InCu2VF7 (Imma)

The starting structure is that of Ag2NiInF7 (Imma), with Ni replaced by V, and Ag replaced by Cu.

VASP relaxed the atoms and the lattice in PBE+U, with PBE PAW potentials (F, V_pv, Cu, In_d), a 520 eV cutoff, Gaussian smearing of 0.05 eV, U = 3.25 eV on V d and 4×4×4 k-points along the computed cell's own vectors. r2SCAN was run once at that geometry, with no U, from the same starting spins. The spins are collinear and spin–orbit coupling is left out, so no moment has an orbital part. An atom's moment is the part within a sphere round it, so the atoms' moments needn't add up to the cell's. In a test, such moments on V to Ni lay typically 0.2 to 0.4 μB from measured ordered moments. In a test, a search of spin orders like the one below ended with antiparallel spins for three in four known antiferromagnets, and with parallel ones for seven in eight ferromagnets.

Computing times, on virtual CPUs of a shared Intel Xeon server
Method | k-points | Work | Runs | Total CPU time
PBE+U (VASP) | 4×4×4 | 1 cell of 22 atoms, relaxed | 4 | 5 h
r2SCAN (VASP) | 4×4×4 | 1 cell of 22 atoms, fixed geometry | 1 | 2.5 h
A total includes any relaxation, mostly from another method's geometry, and further runs for band edges, spin states, other properties or references, whose cells and meshes can differ.

A machine-learned potential finds that the relaxed structure, once disturbed, distorts and gains about 59 meV per atom or more. In a metal, r2SCAN tends to overstate moments. The PBE+U formation energy is against the pure elements, each relaxed by the same method but with no U on V. It includes the fitted corrections of Wang et al. (2021) that the Materials Project uses: −0.462 eV for each F and −1.700 eV for each V. In a test on known compounds, such values lay typically 0.05 eV per atom from measured enthalpies, and over 0.18 in one case of ten. It doesn't show whether the crystal is stable against other compounds.

The crystal is orthorhombic (Imma). Its 22-atom cell in extended XYZ format, in Å:
22
Lattice="-3.9951 5.4754 3.598 3.9951 -5.4754 3.598 3.9951 5.4754 -3.598" pbc="T T T"
F 3.995 0.901 1.947
F 3.995 4.574 1.947
F 5.577 1.401 -0.215
F 2.413 4.074 -0.215
F 1.582 -1.401 3.383
F 2.413 1.401 -0.215
F 1.582 4.074 3.813
F 2.413 6.877 0.215
F 1.582 1.401 3.813
F -1.582 4.074 3.813
F 3.995 -2.738 2.297
F 0 4.574 1.651
F 0 0.901 1.651
F 0 8.213 1.301
V 1.998 2.738 -1.799
V 1.998 -2.738 1.799
Cu 0 5.475 0
Cu 0 0 0
Cu 1.998 2.738 1.799
Cu -1.998 2.738 1.799
In 3.995 0 0
In 0 0 3.598

Spin moments in μB, in the same order of atoms:
PBE+U: 0.00 0.00 0.00 0.00 0.00 0.00 0.00 0.00 0.00 0.00 0.01 0.00 0.00 0.01 2.67 2.67 0.00 0.00 0.00 0.00 0.02 0.02
r2SCAN: 0.00 0.00 0.00 0.00 0.00 0.00 0.00 0.00 0.00 0.00 0.01 0.00 0.00 0.01 2.56 2.56 −0.01 −0.01 0.00 0.00 0.01 0.01

Property | Method and value
Net spin moment of the 22-atom cell | PBE+U gives 5.84 μB, r2SCAN gives 5.60 μB
Formation energy | PBE+U gives −2.193 eV/atom
Volume | PBE+U gives 14.31 Å³ per atom

In PBE+U the state given has parallel spins, and no gap or one of under 0.1 eV. Its spins started with sizes of 3 μB on V and 1 μB on Cu. The crystal was first relaxed from a start with parallel spins, and one other pattern of signs was then tried at that geometry. The first state is the one given. The other had antiparallel spins that cancel, and lay 5 meV per atom of V above it. So small a difference leaves the true order open. The relaxation kept the symmetry of the atoms and their starting spins. Any distortions of under 0.02 Å were then averaged out.